Relaxed structures: Mo3AlC2

The amount of Pb in Mo3AlC2 was varied, by putting it in place of one Al atom in cells of 48 and 24 atoms. In each cell the atoms and the lattice relaxed.

Pb substituting for Al in Mo3AlC2 (P63/mmc), 12.5% Pb, relaxed in r2SCAN (doubtful: the cells may differ in a second way, such as a distortion that only some of them made, so their differences needn't come from the stated change):
{"group": "P-6m2", "cell": {"a": 6.134, "c": 18.469}, "sites": [["Al", "1b", 0, 0, 0.5], ["Al", "3j", 0.0247, 0.5123, 0], ["Al", "3k", 0.0191, 0.5096, 0.5], ["C", "2h", "1/3", "2/3", 0.1876], ["C", "2i", "2/3", "1/3", 0.3264], ["C", "6n", 0.163, 0.3261, 0.3207], ["C", "6n", 0.3426, 0.1713, 0.177], ["Mo", "2g", 0, 0, 0.2524], ["Mo", "2h", "1/3", "2/3", 0.3736], ["Mo", "2i", "2/3", "1/3", 0.1062], ["Mo", "6n", 0.1728, 0.3456, 0.125], ["Mo", "6n", 0.3262, 0.1631, 0.3859], ["Mo", "6n", 0.5107, 0.0215, 0.2503], ["Pb", "1a", 0, 0, 0]]}

Pb substituting for Al in Mo3AlC2 (P63/mmc), 12.5% Pb, relaxed in PBEsol (doubtful: the cells may differ in a second way, such as a distortion that only some of them made, so their differences needn't come from the stated change):
{"group": "P-6m2", "cell": {"a": 6.099, "c": 18.386}, "sites": [["Al", "1b", 0, 0, 0.5], ["Al", "3j", 0.0205, 0.5102, 0], ["Al", "3k", 0.0146, 0.5073, 0.5], ["C", "2h", "1/3", "2/3", 0.1872], ["C", "2i", "2/3", "1/3", 0.3256], ["C", "6n", 0.1632, 0.3264, 0.3204], ["C", "6n", 0.3426, 0.1713, 0.1781], ["Mo", "2g", 0, 0, 0.2508], ["Mo", "2h", "1/3", "2/3", 0.3749], ["Mo", "2i", "2/3", "1/3", 0.1094], ["Mo", "6n", 0.1722, 0.3444, 0.1249], ["Mo", "6n", 0.3271, 0.1635, 0.3846], ["Mo", "6n", 0.508, 0.016, 0.2511], ["Pb", "1a", 0, 0, 0]]}

Pb substituting for Al in Mo3AlC2 (P63/mmc), 25% Pb, relaxed in r2SCAN:
{"group": "P-6m2", "cell": {"a": 3.083, "c": 37.213}, "sites": [["Al", "1b", 0, 0, 0.5], ["Al", "2g", 0, 0, 0.2536], ["C", "2h", "1/3", "2/3", 0.165], ["C", "2h", "1/3", "2/3", 0.342], ["C", "2i", "2/3", "1/3", 0.0949], ["C", "2i", "2/3", "1/3", 0.4116], ["Mo", "2g", 0, 0, 0.13], ["Mo", "2g", 0, 0, 0.3769], ["Mo", "2h", "1/3", "2/3", 0.0676], ["Mo", "2h", "1/3", "2/3", 0.4412], ["Mo", "2i", "2/3", "1/3", 0.1955], ["Mo", "2i", "2/3", "1/3", 0.3124], ["Pb", "1a", 0, 0, 0]]}

Pb substituting for Al in Mo3AlC2 (P63/mmc), 25% Pb, relaxed in PBEsol:
{"group": "P-6m2", "cell": {"a": 3.065, "c": 37.009}, "sites": [["Al", "1b", 0, 0, 0.5], ["Al", "2g", 0, 0, 0.2536], ["C", "2h", "1/3", "2/3", 0.1649], ["C", "2h", "1/3", "2/3", 0.3422], ["C", "2i", "2/3", "1/3", 0.0951], ["C", "2i", "2/3", "1/3", 0.4115], ["Mo", "2g", 0, 0, 0.1301], ["Mo", "2g", 0, 0, 0.3769], ["Mo", "2h", "1/3", "2/3", 0.0673], ["Mo", "2h", "1/3", "2/3", 0.4411], ["Mo", "2i", "2/3", "1/3", 0.1953], ["Mo", "2i", "2/3", "1/3", 0.3124], ["Pb", "1a", 0, 0, 0]]}
